Monoclinic Cd2Zn8Se3STe6 from first principles

This crystal was built from CdHg4Se2Te3 (R3m; itself made from HgTe by substitution) by replacing 25% of the Se by S in an ordered pattern, then replacing Hg by Zn.

The geometry is from r2SCAN (VASP, 450 eV cutoff) under symmetry constraints. Single-point runs followed with the hybrid HSE06 (VASP).

Computing times, on virtual CPUs of a shared AMD EPYC server
Method | k-points | One run
r2SCAN (VASP) | 6×3×2 | not given
r2SCAN (GPAW) | 6×3×2 | 20 min on 8 CPUs
SCAN0 (VASP) | 3×2×1 | not given
HSE06 (VASP) | 3×2×1 | not given
One run is the wall time to compute the 20-atom cell from scratch, at fixed geometry with those k-points, plus any analysis of its bands, orbitals and charges, which differs between methods.

Spin-orbit coupling is left out of the properties listed below, though the crystal holds Te. The formation energy's elemental references include the S8 molecule.

The crystal is monoclinic (Pm). Its primitive cell in fractional coordinates:
a, b, c = 4.233, 7.334, 17.584 Å; α, β, γ = 97.99°, 90°, 90°
S 0 0.0476 0.1424
Se 0.5 0.5475 0.1435
Se 0.5 0.153 0.965
Se 0 0.6561 0.9637
Cd 0 0.2016 0.6104
Cd 0.5 0.7046 0.6079
Te 0 0.846 0.5345
Te 0.5 0.3451 0.5377
Te 0.5 0.9465 0.3315
Te 0 0.4422 0.3329
Te 0 0.2569 0.7709
Te 0.5 0.7568 0.7686
Zn 0 0.0024 0.0078
Zn 0.5 0.5004 0.0033
Zn 0.5 0.1065 0.8243
Zn 0 0.6097 0.8231
Zn 0 0.7947 0.3836
Zn 0.5 0.2962 0.3875
Zn 0.5 0.9036 0.1804
Zn 0 0.3827 0.181

At 0 K, the machine-learned potential PET-OMAD-S finds a vibration that is very soft or unstable.

Band gap (eV): r2SCAN gives 0.57, HSE06 gives 1.02
Formation energy (eV/atom): r2SCAN gives −0.624
Volume per atom (Å³): r2SCAN gives 27.03
Harmonic-mean electron mass (m_e): r2SCAN gives 0.119

In r2SCAN the gap is direct; the valence edge is mainly Te p. SCAN0 typically makes a semiconductor's gap 0.7 eV too wide. The hybrid SCAN0 in the program VASP disagrees on the band gap, giving 1.80 eV. PBEsol in the program VASP disagrees on the band gap, giving 0.10 eV.